Computed properties of Cr3Au (Pm-3n)

This crystal was built from V3Au (Pm-3n) by replacing V by Cr.

The geometry is from PBEsol (VASP, 500 eV cutoff) under symmetry constraints. Single-point runs followed with r2SCAN (Quantum ESPRESSO). Values from the machine-learned potential SevenNet-0 follow a separate relaxation.

Computing times, on virtual CPUs of a shared Intel Xeon server
Method | k-points | One run
PBEsol (VASP) | 8×8×8 | not given
OFR2 (VASP) | 8×8×8 | not given
r2SCAN (Quantum ESPRESSO) | 8×8×8 | 7.2 min on 8 CPUs
SevenNet-0 | n/a | under 1 s on 1 CPU
PBEsol+DMFT (w2dynamics) | 10×10×10 | not given
One run is the wall time to compute the 8-atom cell from scratch, at fixed geometry with those k-points, plus any analysis of its bands, orbitals and charges, which differs between methods. DMFT's k-points and times are for primitive cells, which can have fewer atoms, and one run covers its bands and all the iterations of its loop.

The properties listed below are for a state with no moment on Cr. The density of states is a broadened average over interpolated bands, and can be 20% or more from the value at the Fermi level itself.

Method | Formation energy (eV/atom) | Volume per atom (Å³) | Bulk modulus (GPa) | Density of states within 0.4 eV of E_F (states/eV per atom)
PBEsol | 0.298 | 12.64 | n/a | 1.18
SevenNet-0 | 0.287 | 13.56 | 183 | n/a
r2SCAN | n/a | n/a | n/a | 1.08

It has no band gap in PBEsol, and the states at the Fermi level are mainly Cr d. Dynamical mean-field theory (PBEsol+DMFT in w2dynamics; U = 4.5 eV and J = 0.7 eV on Cr d) describes the paramagnet at 600 K. Such results depend on U and J. The paramagnet is a Fermi liquid. It has a mass enhancement of 1.6 and no large unscreened d moment.

At 0 K, SevenNet-0 finds no imaginary vibration in a supercell of 64 atoms. In PBEsol it is unstable against its elements.

The crystal is cubic (Pm-3n). Its primitive cell in JSON:
{"lattice_angstrom": [[4.6585, 0.0, 0.0], [0.0, 4.6585, 0.0], [0.0, 0.0, 4.6585]], "species": ["Cr", "Cr", "Cr", "Cr", "Cr", "Cr", "Au", "Au"], "fractional": [[0.25, 0.0, 0.5], [0.75, 0.0, 0.5], [0.5, 0.75, 0.0], [0.5, 0.25, 0.0], [0.0, 0.5, 0.75], [0.0, 0.5, 0.25], [0.0, 0.0, 0.0], [0.5, 0.5, 0.5]]}